Relaxed structures: GeSi4C4Sn

In GeSi4C4Sn, a fraction x of the Si atoms was replaced by Pb. Every composition used one cell of 10 atoms with 4 of these sites, and the atoms and the lattice relaxed.

GeSi4C4Sn (I-4), relaxed in mBEEF (VASP):
{"group": "I-4", "cell": {"a": 7.41, "c": 4.741}, "sites": [["C", "8g", 0.1072, 0.7896, 0.286], ["Ge", "2d", 0, 0.5, 0.75], ["Si", "8g", 0.1133, 0.2841, 0.4601], ["Sn", "2a", 0, 0, 0]]}

GeSi4C4Sn (I-4), relaxed in r2SCANh (VASP):
{"group": "I-4", "cell": {"a": 7.412, "c": 4.744}, "sites": [["C", "8g", 0.1069, 0.7905, 0.2848], ["Ge", "2d", 0, 0.5, 0.75], ["Si", "8g", 0.1134, 0.2837, 0.4598], ["Sn", "2a", 0, 0, 0]]}

GePbSi3C4Sn (P1), relaxed in PBEsol (our DFT code):
10
Lattice="-3.8842 3.7789 2.4068 3.8847 -3.8449 2.511 3.855 3.8158 -2.5102" pbc="T T T"
C 2.446 4.479 -0.946
Si 1.68 2.921 -0.192
Sn 0.029 0.037 -0.004
Pb 4.741 1.552 0.17
Ge -0.163 3.63 0.987
C 1.729 -0.687 1.206
C 2.814 2.287 1.197
Si 2.113 0.871 2.244
Si -0.804 2.125 2.626
C 0.822 1.564 3.519

GePbSi3C4Sn (P1), relaxed in HSE06 (VASP):
10
Lattice="-3.8807 3.7765 2.4064 3.8797 -3.8384 2.5017 3.8538 3.8115 -2.5032" pbc="T T T"
C 2.438 4.479 -0.949
Si 1.676 2.922 -0.188
Sn 0.027 0.035 -0.001
Pb 4.736 1.555 0.169
Ge -0.153 3.636 0.996
C 1.721 -0.688 1.205
C 2.821 2.284 1.194
Si 2.118 0.868 2.241
Si -0.805 2.125 2.618
C 0.819 1.562 3.513

GePb2Si2C4Sn (P1), relaxed in PBEsol (our DFT code):
10
Lattice="-3.929 4.0574 2.5434 4.0046 -3.9913 2.5583 3.8691 3.9313 -2.4402" pbc="T T T"
Pb 1.678 3.039 -0.109
Sn -0.051 7.91 0.104
Si 4.795 1.788 0.3
C 6.235 0.885 1.15
Ge -0.039 4.311 1.344
C 3.261 2.179 1.403
C 1.482 -0.692 1.606
Si 2.262 0.849 2.422
Pb -0.883 2.325 2.731
C 0.973 1.404 3.682

GePb2Si2C4Sn (P1), relaxed in mBEEF (VASP):
10
Lattice="-3.9362 4.0652 2.5352 4.0144 -4.0049 2.5633 3.8711 3.9396 -2.4413" pbc="T T T"
Pb 1.667 3.059 -0.101
Sn -0.054 7.928 0.093
Si 4.796 1.779 0.287
C 6.236 0.883 1.15
Ge -0.058 4.306 1.347
C 3.267 2.173 1.394
C 1.496 -0.7 1.613
Si 2.276 0.844 2.431
Pb -0.874 2.33 2.718
C 0.982 1.414 3.675

GePb2Si2C4Sn (P1), relaxed in r2SCANh (VASP):
10
Lattice="-3.9343 4.0586 2.5378 4.0067 -3.9975 2.5555 3.8704 3.9335 -2.4424" pbc="T T T"
Pb 1.674 3.045 -0.109
Sn -0.055 7.919 0.095
Si 4.792 1.777 0.288
C 6.235 0.88 1.145
Ge -0.041 4.299 1.336
C 3.26 2.178 1.394
C 1.484 -0.697 1.604
Si 2.264 0.844 2.427
Pb -0.881 2.332 2.721
C 0.968 1.407 3.674

GePb3SiC4Sn (P1), relaxed in r2SCAN (our DFT code):
10
Lattice="-4.1875 4.1796 2.5796 4.256 -4.1881 2.6999 4.0575 4.0582 -2.593" pbc="T T T"
C 2.544 4.894 -1.326
Pb 1.791 3.09 -0.135
Pb 5.034 1.705 0.257
Ge -0.207 4.247 1.087
C 1.657 -0.585 1.469
C 3.186 2.321 1.591
Si 2.276 0.89 2.494
Sn -4.142 4.139 2.584
Pb -0.856 2.413 2.812
C 0.986 1.382 3.806

GePb3SiC4Sn (P1), relaxed in PBEsol (our DFT code):
10
Lattice="-4.1687 4.1572 2.5695 4.2384 -4.1659 2.6923 4.0432 4.0407 -2.5833" pbc="T T T"
C 2.538 4.875 -1.315
Pb 1.793 3.071 -0.137
Pb 5.021 1.698 0.264
Ge -0.205 4.23 1.078
C 1.65 -0.591 1.462
C 3.177 2.314 1.582
Si 2.26 0.89 2.479
Sn -4.123 4.116 2.575
Pb -0.853 2.402 2.809
C 0.979 1.377 3.796

GePb3SiC4Sn (P1), relaxed in HSE06 (VASP):
10
Lattice="-4.1602 4.1422 2.557 4.2306 -4.1535 2.6851 4.0394 4.0332 -2.5751" pbc="T T T"
C 2.527 4.863 -1.312
Pb 1.786 3.067 -0.135
Pb 5.016 1.694 0.26
Ge -0.198 4.215 1.08
C 1.652 -0.596 1.455
C 3.178 2.31 1.563
Si 2.268 0.882 2.478
Sn -4.117 4.103 2.566
Pb -0.847 2.392 2.791
C 0.972 1.384 3.781

GePb4C4Sn (I-4), relaxed in mBEEF (VASP):
{"group": "I-4", "cell": {"a": 8.599, "c": 5.465}, "sites": [["C", "8g", 0.0962, 0.8144, 0.243], ["Ge", "2d", 0, 0.5, 0.75], ["Pb", "8g", 0.1111, 0.2807, 0.4676], ["Sn", "2a", 0, 0, 0]]}
